Relaxed structures: In2Ga3Al3N8

A uniaxial stress strained In2Ga3Al3N8 along [001]. Positive strain is tensile. Indices refer to the conventional cell of the ordered crystal (Cm). The atoms and the rest of the lattice relaxed, so that the only stress is the imposed one.

In2Ga3Al3N8 (Cm), +0.5% uniaxial strain along [001], relaxed in PBE (VASP):
{"group": "Cm", "cell": {"a": 21.949, "b": 3.258, "c": 5.726, "beta": 104.84}, "sites": [["Al", "2a", 0.3735, 0.5, 0.5403], ["Al", "2a", 0.3735, 0, 0.0356], ["Al", "2a", 0.4977, 0, 0.8306], ["Ga", "2a", 0.1272, 0, 0.798], ["Ga", "2a", 0.2533, 0, 0.5911], ["Ga", "2a", 0.2547, 0.5, 0.0834], ["In", "2a", 0.1272, 0.5, 0.2895], ["In", "2a", 0.4961, 0.5, 0.3379], ["N", "2a", 0.0267, 0.5, 0.1649], ["N", "2a", 0.031, 0, 0.7259], ["N", "2a", 0.1612, 0, 0.5189], ["N", "2a", 0.1613, 0.5, 0.9749], ["N", "2a", 0.283, 0.5, 0.4496], ["N", "2a", 0.2843, 0, 0.9471], ["N", "2a", 0.3945, 0.5, 0.2281], ["N", "2a", 0.4047, 0, 0.7341]]}

In2Ga3Al3N8 (Cm), +1% uniaxial strain along [001], relaxed in PBE (VASP):
{"group": "Cm", "cell": {"a": 21.934, "b": 3.253, "c": 5.754, "beta": 104.93}, "sites": [["Al", "2a", 0.3735, 0.5, 0.5403], ["Al", "2a", 0.3736, 0, 0.0359], ["Al", "2a", 0.4977, 0, 0.8308], ["Ga", "2a", 0.1272, 0, 0.7977], ["Ga", "2a", 0.2533, 0, 0.5913], ["Ga", "2a", 0.2548, 0.5, 0.0835], ["In", "2a", 0.1274, 0.5, 0.2891], ["In", "2a", 0.4962, 0.5, 0.3384], ["N", "2a", 0.0266, 0.5, 0.1642], ["N", "2a", 0.0309, 0, 0.7254], ["N", "2a", 0.1611, 0, 0.5194], ["N", "2a", 0.1613, 0.5, 0.9753], ["N", "2a", 0.2829, 0.5, 0.449], ["N", "2a", 0.2843, 0, 0.9464], ["N", "2a", 0.3945, 0.5, 0.2288], ["N", "2a", 0.4047, 0, 0.7344]]}

In2Ga3Al3N8 (Cm), +1.5% uniaxial strain along [001], relaxed in PBE (VASP):
{"group": "Cm", "cell": {"a": 21.918, "b": 3.249, "c": 5.783, "beta": 105.03}, "sites": [["Al", "2a", 0.3736, 0.5, 0.5404], ["Al", "2a", 0.3737, 0, 0.0361], ["Al", "2a", 0.4977, 0, 0.8311], ["Ga", "2a", 0.1272, 0, 0.7975], ["Ga", "2a", 0.2533, 0, 0.5915], ["Ga", "2a", 0.2548, 0.5, 0.0835], ["In", "2a", 0.1275, 0.5, 0.2886], ["In", "2a", 0.4964, 0.5, 0.3389], ["N", "2a", 0.0266, 0.5, 0.1635], ["N", "2a", 0.0309, 0, 0.7248], ["N", "2a", 0.161, 0, 0.5198], ["N", "2a", 0.1612, 0.5, 0.9757], ["N", "2a", 0.2828, 0.5, 0.4485], ["N", "2a", 0.2843, 0, 0.9459], ["N", "2a", 0.3945, 0.5, 0.2294], ["N", "2a", 0.4046, 0, 0.7348]]}

In2Ga3Al3N8 (Cm), +1.5% uniaxial strain along [001], other dimensions held, relaxed in PBE (VASP):
{"group": "Cm", "cell": {"a": 21.985, "b": 3.263, "c": 5.783, "beta": 104.96}, "sites": [["Al", "2a", 0.0023, 0.5, 0.169], ["Al", "2a", 0.1264, 0.5, 0.9638], ["Al", "2a", 0.1264, 0, 0.4596], ["Ga", "2a", 0.2453, 0, 0.9165], ["Ga", "2a", 0.2467, 0.5, 0.4085], ["Ga", "2a", 0.3727, 0.5, 0.2024], ["In", "2a", 0.0037, 0, 0.6618], ["In", "2a", 0.3726, 0, 0.7109], ["N", "2a", 0.0954, 0.5, 0.2654], ["N", "2a", 0.1055, 0, 0.771], ["N", "2a", 0.2157, 0.5, 0.0536], ["N", "2a", 0.2171, 0, 0.551], ["N", "2a", 0.3388, 0, 0.0246], ["N", "2a", 0.339, 0.5, 0.4806], ["N", "2a", 0.4692, 0.5, 0.2751], ["N", "2a", 0.4734, 0, 0.8361]]}
